Relaxed structures: Sr2ZrSnO6

In Sr2ZrSnO6, every Sn atom was replaced by Ti, Hf or Pb. Each began in the structure of Sr2ZrSnO6, and the atoms and the lattice relaxed within its symmetry.

Sr2ZrSnO6 (P21/c), relaxed in r2SCAN (VASP):
{"group": "P2_1/c", "cell": {"a": 5.769, "b": 5.79, "c": 9.991, "beta": 125.23}, "sites": [["O", "4e", 0.1847, 0.5137, 0.7515], ["O", "4e", 0.2557, 0.2175, 0.5354], ["O", "4e", 0.3181, 0.7201, 0.5349], ["Sn", "2d", 0.5, 0, 0.5], ["Sr", "4e", 0.256, 0.5257, 0.2504], ["Zr", "2a", 0, 0, 0]]}

Sr2ZrSnO6 (P21/c), relaxed in PBEsol (GPAW):
{"group": "P2_1/c", "cell": {"a": 5.734, "b": 5.765, "c": 9.935, "beta": 125.21}, "sites": [["O", "4e", 0.1815, 0.5155, 0.7509], ["O", "4e", 0.2549, 0.2166, 0.5369], ["O", "4e", 0.3204, 0.7178, 0.5362], ["Sn", "2d", 0.5, 0, 0.5], ["Sr", "4e", 0.2568, 0.5286, 0.2504], ["Zr", "2a", 0, 0, 0]]}

Sr2ZrTiO6 (P21/c), relaxed in PBEsol (GPAW):
{"group": "P2_1/c", "cell": {"a": 5.656, "b": 5.649, "c": 9.767, "beta": 125.28}, "sites": [["O", "4e", 0.1995, 0.5079, 0.757], ["O", "4e", 0.2646, 0.2205, 0.5301], ["O", "4e", 0.3103, 0.7333, 0.5302], ["Sr", "4e", 0.2545, 0.5177, 0.2505], ["Ti", "2d", 0.5, 0, 0.5], ["Zr", "2a", 0, 0, 0]]}

Sr2ZrHfO6 (P21/c), relaxed in r2SCAN (VASP):
{"group": "P2_1/c", "cell": {"a": 5.782, "b": 5.812, "c": 10.018, "beta": 125.23}, "sites": [["Hf", "2d", 0.5, 0, 0.5], ["O", "4e", 0.1818, 0.5155, 0.7515], ["O", "4e", 0.2557, 0.2162, 0.5366], ["O", "4e", 0.3209, 0.719, 0.5367], ["Sr", "4e", 0.2559, 0.5268, 0.2501], ["Zr", "2a", 0, 0, 0]]}

Sr2ZrHfO6 (P21/c), relaxed in PBEsol (GPAW):
{"group": "P2_1/c", "cell": {"a": 5.754, "b": 5.8, "c": 9.977, "beta": 125.21}, "sites": [["Hf", "2d", 0.5, 0, 0.5], ["O", "4e", 0.1761, 0.5183, 0.7502], ["O", "4e", 0.2544, 0.2149, 0.5391], ["O", "4e", 0.3245, 0.7154, 0.5392], ["Sr", "4e", 0.2569, 0.5307, 0.25], ["Zr", "2a", 0, 0, 0]]}

Sr2ZrPbO6 (P21/c), relaxed in r2SCAN (VASP):
{"group": "P2_1/c", "cell": {"a": 5.837, "b": 5.919, "c": 10.138, "beta": 125.14}, "sites": [["O", "4e", 0.1623, 0.5248, 0.7451], ["O", "4e", 0.2491, 0.2151, 0.545], ["O", "4e", 0.3288, 0.7051, 0.5427], ["Pb", "2d", 0.5, 0, 0.5], ["Sr", "4e", 0.2595, 0.5387, 0.2505], ["Zr", "2a", 0, 0, 0]]}

Sr2ZrPbO6 (P21/c), relaxed in PBEsol (GPAW):
{"group": "P2_1/c", "cell": {"a": 5.798, "b": 5.891, "c": 10.075, "beta": 125.13}, "sites": [["O", "4e", 0.1598, 0.5263, 0.7446], ["O", "4e", 0.2493, 0.2152, 0.5464], ["O", "4e", 0.3299, 0.704, 0.5435], ["Pb", "2d", 0.5, 0, 0.5], ["Sr", "4e", 0.2603, 0.5404, 0.2506], ["Zr", "2a", 0, 0, 0]]}

Sr2ZrTiO6 (P21/c), held on the lattice of Sr2ZrSnO6, relaxed in r2SCAN (VASP):
{"group": "P2_1/c", "cell": {"a": 5.77, "b": 5.79, "c": 9.991, "beta": 125.23}, "sites": [["O", "4e", 0.2088, 0.5058, 0.7572], ["O", "4e", 0.2655, 0.2259, 0.5252], ["O", "4e", 0.2999, 0.7397, 0.5254], ["Sr", "4e", 0.2535, 0.5125, 0.2501], ["Ti", "2d", 0.5, 0, 0.5], ["Zr", "2a", 0, 0, 0]]}

Sr2ZrTiO6 (P21/c), held on the lattice of Sr2ZrSnO6, relaxed in PBEsol (GPAW):
{"group": "P2_1/c", "cell": {"a": 5.734, "b": 5.765, "c": 9.935, "beta": 125.21}, "sites": [["O", "4e", 0.2053, 0.5077, 0.7568], ["O", "4e", 0.264, 0.2234, 0.5269], ["O", "4e", 0.304, 0.7365, 0.5272], ["Sr", "4e", 0.2542, 0.5167, 0.25], ["Ti", "2d", 0.5, 0, 0.5], ["Zr", "2a", 0, 0, 0]]}
